Relaxed structures: YTaO4

In YTaO4, one Ta atom in 4 was replaced by Fe or Cu. All runs used one cell of 24 atoms, in which the atoms and the lattice relaxed.

Fe substituting for Ta in YTaO4 (P2/c), 1 in 4, spin-polarized, relaxed in HSE06:
24
Lattice="4.4345 0 5.1802 -5.0661 5.4625 0.0403 -5.0661 -5.4625 0.0403" pbc="T T T"
O -3.689 -2.366 0.044
O -6.417 2.376 0.065
O -3.938 0.499 0.56
O -8.953 0.535 0.669
Y -5.224 -1.291 1.345
Y -0.158 -1.23 1.305
Ta -2.721 1.725 1.272
Ta -2.661 -3.737 1.379
O -1.495 0.535 2.022
O -6.51 0.499 2.131
O -1.731 -2.289 2.629
O -4.031 2.376 2.626
O -1.693 3.096 2.607
O -3.975 -3.112 2.73
O -4.036 -0.623 3.201
O 0.868 -0.475 3.159
Fe -3.007 -1.791 3.935
Y -0.502 1.27 3.875
Ta -3.007 3.77 3.935
Y -5.512 1.27 3.996
O 3.251 -0.475 4.632
O -1.978 -0.623 4.67
O -2.038 -3.112 5.141
O 0.784 3.174 5.202

Fe substituting for Ta in YTaO4 (P2/c), 1 in 4, spin-polarized, relaxed in PBEsol:
24
Lattice="4.415 0 5.1558 -5.0613 5.4085 0.0551 -5.0613 -5.4085 0.0551" pbc="T T T"
O -6.394 2.371 0.108
O -3.94 0.459 0.571
O -8.951 0.501 0.691
Y -0.162 -1.233 1.303
Ta -2.727 1.7 1.279
Ta -2.658 -3.708 1.382
Y -5.223 -1.299 1.358
O -1.495 0.501 2.025
O -6.506 0.459 2.144
O -1.724 -2.284 2.65
O -4.052 2.371 2.607
O -1.691 3.048 2.629
O -3.989 -3.063 2.714
O 0.857 -0.438 3.146
O -4.058 -0.582 3.204
Fe -3.015 -1.764 3.936
Y -0.514 1.267 3.875
Ta -3.015 3.743 3.936
Y -5.516 1.267 3.996
O 3.235 -0.438 4.615
O -1.973 -0.582 4.667
O -2.042 -3.063 5.157
O 0.721 -2.361 5.187
O 0.754 3.124 5.166

Fe substituting for Ta in YTaO4 (P2/c), 1 in 4, spin-polarized, relaxed in r2SCAN:
24
Lattice="4.4384 0 5.1895 -5.0748 5.4481 0.044 -5.0748 -5.4481 0.044" pbc="T T T"
O -6.42 2.377 0.087
O -3.941 0.48 0.563
O -8.967 0.519 0.675
Y -0.159 -1.237 1.308
Ta -2.729 1.713 1.278
Ta -2.664 -3.735 1.383
Y -5.234 -1.3 1.352
O -1.501 0.519 2.03
O -6.527 0.48 2.142
O -1.728 -2.292 2.65
O -4.048 2.377 2.617
O -1.695 3.081 2.631
O -3.989 -3.096 2.723
O -4.053 -0.599 3.208
O 0.872 -0.458 3.162
Fe -3.015 -1.778 3.947
Y -0.509 1.272 3.89
Ta -3.015 3.769 3.947
Y -5.521 1.272 4.004
O 3.248 -0.458 4.644
O -1.976 -0.599 4.686
O -2.04 -3.096 5.171
O 0.74 -2.367 5.219
O 0.773 3.156 5.2

Cu substituting for Ta in YTaO4 (P2/c), 1 in 4, relaxed in HSE06:
24
Lattice="4.4303 0 5.1947 -5.0688 5.4462 0.047 -5.0688 -5.4462 0.047" pbc="T T T"
O -3.681 -2.378 0.036
O -3.655 3.168 0.041
O -6.402 2.379 0.095
O -3.945 0.495 0.553
O -8.975 0.543 0.726
Y -0.16 -1.211 1.31
Ta -2.746 1.721 1.278
Ta -2.642 -3.726 1.39
Y -5.228 -1.29 1.357
O -1.482 0.543 1.989
O -6.512 0.495 2.162
O -1.733 -2.278 2.627
O -4.055 2.379 2.619
O -1.707 3.068 2.632
O -3.972 -3.099 2.761
O -4.059 -0.552 3.165
O 0.867 -0.471 3.171
Y -0.558 1.217 3.893
Cu -3.013 -1.862 3.955
Y -5.469 1.217 4.016
Ta -3.013 3.761 3.955
O 3.244 -0.471 4.645
O -1.967 -0.552 4.745
O -2.054 -3.099 5.149

Cu substituting for Ta in YTaO4 (P2/c), 1 in 4, relaxed in PBEsol:
24
Lattice="4.4118 0 5.1791 -5.0668 5.3897 0.0631 -5.0668 -5.3897 0.0631" pbc="T T T"
O -6.377 2.376 0.139
O -3.943 0.447 0.564
O -8.985 0.515 0.756
Y -0.164 -1.214 1.311
Ta -2.761 1.694 1.293
Ta -2.633 -3.695 1.391
Y -5.231 -1.293 1.374
O -1.477 0.515 1.991
O -6.518 0.447 2.183
O -4.084 2.376 2.608
O -3.983 -3.05 2.74
O -1.708 -2.292 2.651
O -1.712 3.016 2.663
O -4.083 -0.496 3.161
O 0.856 -0.432 3.163
Y -0.574 1.21 3.903
Cu -3.025 -1.815 3.963
Y -5.476 1.21 4.023
Ta -3.025 3.734 3.963
O 3.228 -0.432 4.638
O -1.966 -0.496 4.766
O -2.066 -3.05 5.187
O 0.73 -2.373 5.2
O 0.725 3.097 5.212

Cu substituting for Ta in YTaO4 (P2/c), 1 in 4, relaxed in r2SCAN:
24
Lattice="4.4349 0 5.2069 -5.0807 5.4291 0.0528 -5.0807 -5.4291 0.0528" pbc="T T T"
O -6.404 2.383 0.124
O -3.947 0.471 0.557
O -8.998 0.531 0.74
Y -0.161 -1.219 1.315
Ta -2.76 1.708 1.288
Ta -2.643 -3.721 1.395
Y -5.242 -1.296 1.368
O -1.486 0.531 1.995
O -6.537 0.471 2.178
O -4.081 2.383 2.612
O -1.723 -2.291 2.653
O -1.715 3.049 2.662
O -3.986 -3.082 2.754
O -4.08 -0.524 3.171
O 0.87 -0.451 3.176
Y -0.567 1.217 3.913
Cu -3.025 -1.838 3.971
Y -5.483 1.217 4.029
Ta -3.025 3.76 3.971
O 3.241 -0.451 4.66
O -1.97 -0.524 4.771
O -2.064 -3.082 5.188
O 0.746 -2.38 5.228
O 0.754 3.138 5.237
